Relaxed structures: BaRh2GaAs

Biaxial strain was applied to BaRh2GaAs in the (100) plane. Positive strain is tensile. Indices refer to the conventional cell of the ordered crystal (I4mm). The atoms and the rest of the lattice relaxed, so that the only stress is the imposed one.

BaRh2GaAs (I4mm), relaxed in LDA (GPAW):
{"group": "I4mm", "cell": {"a": 4.154, "c": 11.618}, "sites": [["As", "2a", 0, 0, 0.3625], ["Ba", "2a", 0, 0, 0.0002], ["Ga", "2a", 0, 0, 0.6484], ["Rh", "4b", 0, 0.5, 0.2582]]}

BaRh2GaAs (I4mm), relaxed in optB88-vdW (CP2K):
{"group": "I4mm", "cell": {"a": 4.267, "c": 12.005}, "sites": [["As", "2a", 0, 0, 0.3618], ["Ba", "2a", 0, 0, 0.0006], ["Ga", "2a", 0, 0, 0.6501], ["Rh", "4b", 0, 0.5, 0.2574]]}

BaRh2GaAs (I4mm), -1% biaxial strain in the (100) plane, relaxed in r2SCAN (our DFT code):
{"group": "Imm2", "cell": {"a": 4.159, "b": 4.23, "c": 11.98}, "sites": [["As", "2a", 0, 0, 0.6409], ["Ba", "2a", 0, 0, 0.0006], ["Ga", "2a", 0, 0, 0.3478], ["Rh", "2b", 0, 0.5, 0.2429], ["Rh", "2b", 0, 0.5, 0.7405]]}

BaRh2GaAs (I4mm), -1% biaxial strain in the (100) plane, relaxed in PBEsol (our DFT code):
{"group": "Imm2", "cell": {"a": 4.135, "b": 4.208, "c": 11.59}, "sites": [["As", "2a", 0, 0, 0.6367], ["Ba", "2a", 0, 0, 0], ["Ga", "2a", 0, 0, 0.353], ["Rh", "2b", 0, 0.5, 0.2427], ["Rh", "2b", 0, 0.5, 0.7402]]}

BaRh2GaAs (I4mm), -1% biaxial strain in the (100) plane, relaxed in HSE06 (our DFT code):
{"group": "Imm2", "cell": {"a": 4.151, "b": 4.218, "c": 11.903}, "sites": [["As", "2b", 0, 0.5, 0.6414], ["Ba", "2b", 0, 0.5, 0.0012], ["Ga", "2b", 0, 0.5, 0.348], ["Rh", "2a", 0, 0, 0.2421], ["Rh", "2a", 0, 0, 0.7399]]}

BaRh2GaAs (I4mm), -1% biaxial strain in the (100) plane, relaxed in optB88-vdW (CP2K):
{"group": "Imm2", "cell": {"a": 4.224, "b": 4.297, "c": 11.882}, "sites": [["As", "2a", 0, 0, 0.6371], ["Ba", "2a", 0, 0, 0.9989], ["Ga", "2a", 0, 0, 0.3514], ["Rh", "2b", 0, 0.5, 0.2438], ["Rh", "2b", 0, 0.5, 0.7414]]}

BaRh2GaAs (I4mm), -0.5% biaxial strain in the (100) plane, relaxed in r2SCAN (our DFT code):
{"group": "Imm2", "cell": {"a": 4.18, "b": 4.216, "c": 12.041}, "sites": [["As", "2a", 0, 0, 0.6414], ["Ba", "2a", 0, 0, 0.0008], ["Ga", "2a", 0, 0, 0.3472], ["Rh", "2b", 0, 0.5, 0.2422], ["Rh", "2b", 0, 0.5, 0.741]]}

BaRh2GaAs (I4mm), -0.5% biaxial strain in the (100) plane, relaxed in PBEsol (our DFT code):
{"group": "Imm2", "cell": {"a": 4.156, "b": 4.192, "c": 11.648}, "sites": [["As", "2a", 0, 0, 0.6373], ["Ba", "2a", 0, 0, 0.0002], ["Ga", "2a", 0, 0, 0.3524], ["Rh", "2b", 0, 0.5, 0.242], ["Rh", "2b", 0, 0.5, 0.7408]]}

BaRh2GaAs (I4mm), -0.5% biaxial strain in the (100) plane, relaxed in HSE06 (our DFT code):
{"group": "Imm2", "cell": {"a": 4.172, "b": 4.206, "c": 11.963}, "sites": [["As", "2b", 0, 0.5, 0.642], ["Ba", "2b", 0, 0.5, 0.0014], ["Ga", "2b", 0, 0.5, 0.3473], ["Rh", "2a", 0, 0, 0.2415], ["Rh", "2a", 0, 0, 0.7404]]}

BaRh2GaAs (I4mm), -0.5% biaxial strain in the (100) plane, relaxed in optB88-vdW (CP2K):
{"group": "Imm2", "cell": {"a": 4.245, "b": 4.282, "c": 11.942}, "sites": [["As", "2a", 0, 0, 0.6376], ["Ba", "2a", 0, 0, 0.9991], ["Ga", "2a", 0, 0, 0.3507], ["Rh", "2b", 0, 0.5, 0.2432], ["Rh", "2b", 0, 0.5, 0.742]]}

BaRh2GaAs (I4mm), +0.5% biaxial strain in the (100) plane, relaxed in r2SCAN (our DFT code):
{"group": "Imm2", "cell": {"a": 4.186, "b": 4.222, "c": 12.162}, "sites": [["As", "2b", 0, 0.5, 0.3576], ["Ba", "2b", 0, 0.5, 0.9988], ["Ga", "2b", 0, 0.5, 0.654], ["Rh", "2a", 0, 0, 0.2591], ["Rh", "2a", 0, 0, 0.7579]]}

BaRh2GaAs (I4mm), +0.5% biaxial strain in the (100) plane, relaxed in PBEsol (our DFT code):
{"group": "Imm2", "cell": {"a": 4.161, "b": 4.198, "c": 11.766}, "sites": [["As", "2b", 0, 0.5, 0.3617], ["Ba", "2b", 0, 0.5, 0.9994], ["Ga", "2b", 0, 0.5, 0.6489], ["Rh", "2a", 0, 0, 0.2593], ["Rh", "2a", 0, 0, 0.7581]]}

BaRh2GaAs (I4mm), +0.5% biaxial strain in the (100) plane, relaxed in HSE06 (our DFT code):
{"group": "Imm2", "cell": {"a": 4.18, "b": 4.214, "c": 12.083}, "sites": [["As", "2b", 0, 0.5, 0.3569], ["Ba", "2b", 0, 0.5, 0.9982], ["Ga", "2b", 0, 0.5, 0.654], ["Rh", "2a", 0, 0, 0.2597], ["Rh", "2a", 0, 0, 0.7586]]}

BaRh2GaAs (I4mm), +0.5% biaxial strain in the (100) plane, relaxed in optB88-vdW (CP2K):
{"group": "Imm2", "cell": {"a": 4.252, "b": 4.288, "c": 12.062}, "sites": [["As", "2a", 0, 0, 0.3613], ["Ba", "2a", 0, 0, 0.0004], ["Ga", "2a", 0, 0, 0.6508], ["Rh", "2b", 0, 0.5, 0.2581], ["Rh", "2b", 0, 0.5, 0.7569]]}

BaRh2GaAs (I4mm), +1% biaxial strain in the (100) plane, relaxed in r2SCAN (our DFT code):
{"group": "Imm2", "cell": {"a": 4.171, "b": 4.243, "c": 12.222}, "sites": [["As", "2b", 0, 0.5, 0.3571], ["Ba", "2b", 0, 0.5, 0.9985], ["Ga", "2b", 0, 0.5, 0.6546], ["Rh", "2a", 0, 0, 0.2598], ["Rh", "2a", 0, 0, 0.7574]]}

BaRh2GaAs (I4mm), +1% biaxial strain in the (100) plane, relaxed in PBEsol (our DFT code):
{"group": "Imm2", "cell": {"a": 4.146, "b": 4.219, "c": 11.824}, "sites": [["As", "2a", 0, 0, 0.3612], ["Ba", "2a", 0, 0, 0.9992], ["Ga", "2a", 0, 0, 0.6495], ["Rh", "2b", 0, 0.5, 0.26], ["Rh", "2b", 0, 0.5, 0.7575]]}

BaRh2GaAs (I4mm), +1% biaxial strain in the (100) plane, relaxed in LDA (GPAW):
{"group": "Imm2", "cell": {"a": 4.122, "b": 4.195, "c": 11.734}, "sites": [["As", "2a", 0, 0, 0.3615], ["Ba", "2a", 0, 0, 0.9998], ["Ga", "2a", 0, 0, 0.6496], ["Rh", "2b", 0, 0.5, 0.2595], ["Rh", "2b", 0, 0.5, 0.757]]}

BaRh2GaAs (I4mm), +1% biaxial strain in the (100) plane, relaxed in HSE06 (our DFT code):
{"group": "Imm2", "cell": {"a": 4.167, "b": 4.235, "c": 12.143}, "sites": [["As", "2b", 0, 0.5, 0.3564], ["Ba", "2b", 0, 0.5, 0.9979], ["Ga", "2b", 0, 0.5, 0.6546], ["Rh", "2a", 0, 0, 0.2603], ["Rh", "2a", 0, 0, 0.7581]]}

BaRh2GaAs (I4mm), +1% biaxial strain in the (100) plane, relaxed in optB88-vdW (CP2K):
{"group": "Imm2", "cell": {"a": 4.237, "b": 4.309, "c": 12.122}, "sites": [["As", "2b", 0, 0.5, 0.3608], ["Ba", "2b", 0, 0.5, 0.0002], ["Ga", "2b", 0, 0.5, 0.6514], ["Rh", "2a", 0, 0, 0.2587], ["Rh", "2a", 0, 0, 0.7563]]}

BaRh2GaAs (I4mm), +1% biaxial strain in the (100) plane, other dimensions held, relaxed in r2SCAN (our DFT code):
{"group": "Imm2", "cell": {"a": 4.201, "b": 4.243, "c": 12.222}, "sites": [["As", "2a", 0, 0, 0.3566], ["Ba", "2a", 0, 0, 0.9985], ["Ga", "2a", 0, 0, 0.6552], ["Rh", "2b", 0, 0.5, 0.2593], ["Rh", "2b", 0, 0.5, 0.7579]]}

BaRh2GaAs (I4mm), +1% biaxial strain in the (100) plane, other dimensions held, relaxed in PBEsol (our DFT code):
{"group": "Imm2", "cell": {"a": 4.177, "b": 4.219, "c": 11.824}, "sites": [["As", "2a", 0, 0, 0.3607], ["Ba", "2a", 0, 0, 0.9991], ["Ga", "2a", 0, 0, 0.6501], ["Rh", "2b", 0, 0.5, 0.2595], ["Rh", "2b", 0, 0.5, 0.7581]]}

BaRh2GaAs (I4mm), +1% biaxial strain in the (100) plane, other dimensions held, relaxed in HSE06 (our DFT code):
{"group": "Imm2", "cell": {"a": 4.193, "b": 4.235, "c": 12.143}, "sites": [["As", "2b", 0, 0.5, 0.356], ["Ba", "2b", 0, 0.5, 0.9978], ["Ga", "2b", 0, 0.5, 0.6551], ["Rh", "2a", 0, 0, 0.2599], ["Rh", "2a", 0, 0, 0.7586]]}

BaRh2GaAs (I4mm), +1% biaxial strain in the (100) plane, other dimensions held, relaxed in optB88-vdW (CP2K):
{"group": "Imm2", "cell": {"a": 4.267, "b": 4.309, "c": 12.122}, "sites": [["As", "2b", 0, 0.5, 0.3603], ["Ba", "2b", 0, 0.5, 0], ["Ga", "2b", 0, 0.5, 0.652], ["Rh", "2a", 0, 0, 0.2582], ["Rh", "2a", 0, 0, 0.7568]]}
